Ge4SSe2Te (Pmm2)

This crystal was modelled from Pb4SSe2Te (Pmm2; itself made from PbSe by substitution) by replacing Pb by Ge.

How was it computed?
PBEsol: plane-wave DFT (GPAW), gave the structure
MACE-MPA-0: machine-learned potential, relaxed for itself

Computing times, on virtual CPUs of a shared server
Method | k-points | One run
PBEsol (GPAW) | 10×7×5 | 2.8 min on 2 CPUs
r2SCAN (VASP) | 10×7×5 | not given
MACE-MPA-0 | n/a | under 1 s on 1 CPU
One run is the wall time to compute the 8-atom cell from scratch, at fixed geometry with those k-points, plus any analysis of its bands, orbitals and charges, which differs between methods.

A machine-learned potential finds that this structure, once disturbed, distorts and gains at least 15 meV per atom. The density of states is a broadened average over interpolated bands, and can be 20% or more from the value at the Fermi level itself. The formation energy's elemental references include the S8 molecule.

Where are the atoms?
Orthorhombic, Pmm2 (No. 25), with a = 3.928 Å, b = 5.623 Å, c = 8.099 Å
S 1b (0, 1/2, 0.485)
Se 1b (0, 1/2, 0.983), 1c (1/2, 0, 0.735)
Te 1c (1/2, 0, 0.237)
Ge 1a (0, 0, 0.992), 1d (1/2, 1/2, 0.765), 1a (0, 0, 0.515), 1d (1/2, 1/2, 0.287)

What does the calculation predict?
Method | Formation energy (eV/atom) | Volume per atom (Å³) | Density of states at E_F (states/eV per atom) | Highest phonon at Γ (cm⁻¹)
PBEsol | −0.196 | 22.36 | 0.02 | n/a
MACE-MPA-0 | −0.173 | 24.20 | n/a | 240

It has no band gap in PBEsol.

What is known of its stability?
The polar vibrations of monochalcogenides of Ge, Sn or Pb are sensitive to the pseudopotential, the basis and, with a narrow gap or none, the k-mesh. Under one functional, two programs can differ on them by tens of cm⁻¹, and even on whether the cell is stable, so a difference between methods needn't come from the functional. At 0 K, local-orbital WC in the program SIESTA finds it unstable, with imaginary vibration at the zone centre (down to 97i cm⁻¹).